MgMn5O8 (C2)

The starting structure is Materials Project mp-2226989.

VASP relaxed the atoms and the lattice in PBE+U, with PBE PAW potentials (O, Mg, Mn_pv), a 520 eV cutoff, Gaussian smearing of 0.05 eV, U = 3.9 eV on Mn d and 5×5×5 k-points along the computed cell's own vectors. r2SCAN was run once at that geometry, with no U, from the same starting spins. The spins are collinear and spin–orbit coupling is left out, so no moment has an orbital part. An atom's moment is the part within a sphere round it, so the atoms' moments needn't add up to the cell's. In a test, such moments on V to Ni lay typically 0.2 to 0.4 μB from measured ordered moments. In a test, a search of spin orders like the one below ended with antiparallel spins for three in four known antiferromagnets, and with parallel ones for seven in eight ferromagnets.

Computing times, on virtual CPUs of a shared server
Method | k-points | Work | Runs | Total CPU time
PBE+U (VASP) | 5×5×5 | 1 cell of 14 atoms, relaxed | 6 | 63 min
r2SCAN (VASP) | 5×5×5 | 1 cell of 14 atoms, fixed geometry | 1 | 38 min
A total includes any relaxation, mostly from another method's geometry, and further runs for band edges, spin states, other properties or references, whose cells and meshes can differ.

The relaxed crystal lies within 0.1 Å of the higher symmetry F222. In a test of crystals so near a higher symmetry, about one in twenty had stopped over 1 meV per atom short of its minimum. The PBE+U formation energy is against the pure elements, each relaxed by the same method but with no U on Mn. It includes the fitted corrections of Wang et al. (2021) that the Materials Project uses: −0.687 eV for each O and −1.668 eV for each Mn. In a test on known compounds, such values lay typically 0.05 eV per atom from measured enthalpies, and over 0.18 in one case of ten. It doesn't show whether the crystal is stable against other compounds.

Property | Method and value
Net spin moment of the 14-atom cell | PBE+U gives 5.00 μB, r2SCAN gives 5.00 μB
Formation energy | PBE+U gives −2.200 eV/atom
Volume | PBE+U gives 11.57 Å³ per atom

In PBE+U the state given has antiparallel spins that don't cancel, and a gap at the computed k-points. Its spins started with sizes of 5 μB on Mn. The crystal was first relaxed from a start with parallel spins, and two other patterns of signs were then tried at that geometry. The lower lay 29 meV per atom of Mn below the first state, so it was relaxed in its turn and is the one given. The first had parallel spins, with a net moment of 21.00 μB for this cell. An order that wasn't tried may lie lower. The relaxation kept the symmetry of the atoms and their starting spins. Any distortions of under 0.02 Å were then averaged out. The crystal started in the space group I-4m2 and ended in C2. That change may belong to this one state at 0 K, and need not be seen in a sample.

The crystal is monoclinic, C2 (No. 5), with a = 8.287 Å, b = 8.210 Å, c = 6.308 Å, β = 131.0°. These and the sites are of the conventional cell, and the computed one has 14 atoms.

Element | Site | Position | Spin moment in PBE+U (μB) | Spin moment in r2SCAN (μB)
O | 4c | 0.0095, 0.6143, 0.2428 | −0.03 | −0.04
O | 4c | 0.2266, 0.3612, 0.7333 | 0.04 | 0.06
O | 4c | 0.0060, 0.1380, 0.7341 | −0.03 | −0.03
O | 4c | 0.2346, 0.3868, 0.2418 | 0.04 | 0.05
Mg | 2b | 0, 0.7502, 1/2 | 0.00 | 0.00
Mn | 4c | 0.0027, 0.3758, 0.2524 | 3.89 | 3.77
Mn | 2a | 0, 0.9987, 0 | 4.55 | 4.42
Mn | 4c | 0.2493, 0.1245, 0.7488 | −3.81 | −3.68